Relaxed structures: La2Pt3PdSn2

One point defect at a time was put into La2Pt3PdSn2: Pd vacancy; La vacancy (8-fold site). The perfect cell has 32 atoms. Its lattice was held, and the atoms relaxed.

La2Pt3PdSn2 (P3m1), relaxed in PBEsol:
{"group": "P3m1", "cell": {"a": 4.597, "c": 9.361}, "sites": [["La", "1a", 0, 0, 0.0003], ["La", "1c", "2/3", "1/3", 0.5033], ["Pd", "1a", 0, 0, 0.3324], ["Pt", "1a", 0, 0, 0.6664], ["Pt", "1c", "2/3", "1/3", 0.1756], ["Pt", "1c", "2/3", "1/3", 0.8325], ["Sn", "1b", "1/3", "2/3", 0.2482], ["Sn", "1b", "1/3", "2/3", 0.7518]]}

A neutral Pd vacancy in La2Pt3PdSn2 (P3m1), 32-atom cell, relaxed in r2SCAN:
{"group": "P3m1", "cell": {"a": 9.23, "c": 9.615}, "sites": [["La", "1a", 0, 0, 0.9851], ["La", "1c", "2/3", "1/3", 0.4998], ["La", "3d", 0.0018, 0.5009, 0.0013], ["La", "3d", 0.162, 0.324, 0.4976], ["Pd", "3d", 0.0018, 0.5009, 0.6702], ["Pt", "1a", 0, 0, 0.3146], ["Pt", "1c", "2/3", "1/3", 0.1743], ["Pt", "1c", "2/3", "1/3", 0.8189], ["Pt", "3d", 0.002, 0.501, 0.3362], ["Pt", "3d", 0.1665, 0.333, 0.8165], ["Pt", "3d", 0.1669, 0.3339, 0.1754], ["Sn", "1b", "1/3", "2/3", 0.2493], ["Sn", "1b", "1/3", "2/3", 0.7478], ["Sn", "3d", 0.335, 0.1675, 0.7542], ["Sn", "3d", 0.3355, 0.1678, 0.2488]]}

A neutral Pd vacancy in La2Pt3PdSn2 (P3m1), 32-atom cell, relaxed in PBEsol:
{"group": "P3m1", "cell": {"a": 9.194, "c": 9.361}, "sites": [["La", "1a", 0, 0, 0.9854], ["La", "1c", "2/3", "1/3", 0.4996], ["La", "3d", 0.0028, 0.5014, 0.0013], ["La", "3d", 0.161, 0.322, 0.4983], ["Pd", "3d", 0.0016, 0.5008, 0.6668], ["Pt", "1a", 0, 0, 0.3131], ["Pt", "1c", "2/3", "1/3", 0.1682], ["Pt", "1c", "2/3", "1/3", 0.824], ["Pt", "3d", 0.0025, 0.5012, 0.3388], ["Pt", "3d", 0.1669, 0.3338, 0.1704], ["Pt", "3d", 0.1673, 0.3345, 0.8226], ["Sn", "1b", "1/3", "2/3", 0.2512], ["Sn", "1b", "1/3", "2/3", 0.7454], ["Sn", "3d", 0.3352, 0.1676, 0.7542], ["Sn", "3d", 0.3365, 0.1683, 0.2488]]}

A neutral La vacancy (8-fold site) in La2Pt3PdSn2 (P3m1), 32-atom cell, relaxed in r2SCAN:
{"group": "P3m1", "cell": {"a": 9.23, "c": 9.615}, "sites": [["La", "1b", "1/3", "2/3", 0.9993], ["La", "3d", 0.3125, 0.1562, 0.0003], ["La", "3d", 0.5059, 0.0119, 0.495], ["Pd", "1b", "1/3", "2/3", 0.6621], ["Pd", "3d", 0.3388, 0.1694, 0.6812], ["Pt", "1a", 0, 0, 0.2225], ["Pt", "1a", 0, 0, 0.7816], ["Pt", "1b", "1/3", "2/3", 0.341], ["Pt", "3d", 0.0024, 0.5012, 0.8249], ["Pt", "3d", 0.0044, 0.5022, 0.1623], ["Pt", "3d", 0.3409, 0.1704, 0.3178], ["Sn", "1c", "2/3", "1/3", 0.2395], ["Sn", "1c", "2/3", "1/3", 0.7613], ["Sn", "3d", 0.168, 0.336, 0.7424], ["Sn", "3d", 0.1682, 0.3364, 0.2607]]}

A neutral La vacancy (8-fold site) in La2Pt3PdSn2 (P3m1), 32-atom cell, relaxed in PBEsol:
{"group": "P3m1", "cell": {"a": 9.194, "c": 9.361}, "sites": [["La", "1b", "1/3", "2/3", 0.9989], ["La", "3d", 0.3071, 0.1536, 0.0002], ["La", "3d", 0.5066, 0.0132, 0.4959], ["Pd", "1b", "1/3", "2/3", 0.6611], ["Pd", "3d", 0.3391, 0.1695, 0.6744], ["Pt", "1a", 0, 0, 0.2261], ["Pt", "1a", 0, 0, 0.7775], ["Pt", "1b", "1/3", "2/3", 0.3404], ["Pt", "3d", 0.0012, 0.5006, 0.8303], ["Pt", "3d", 0.0028, 0.5014, 0.1583], ["Pt", "3d", 0.3406, 0.1703, 0.3239], ["Sn", "1c", "2/3", "1/3", 0.2358], ["Sn", "1c", "2/3", "1/3", 0.7661], ["Sn", "3d", 0.1683, 0.3366, 0.7395], ["Sn", "3d", 0.1686, 0.3371, 0.2625]]}
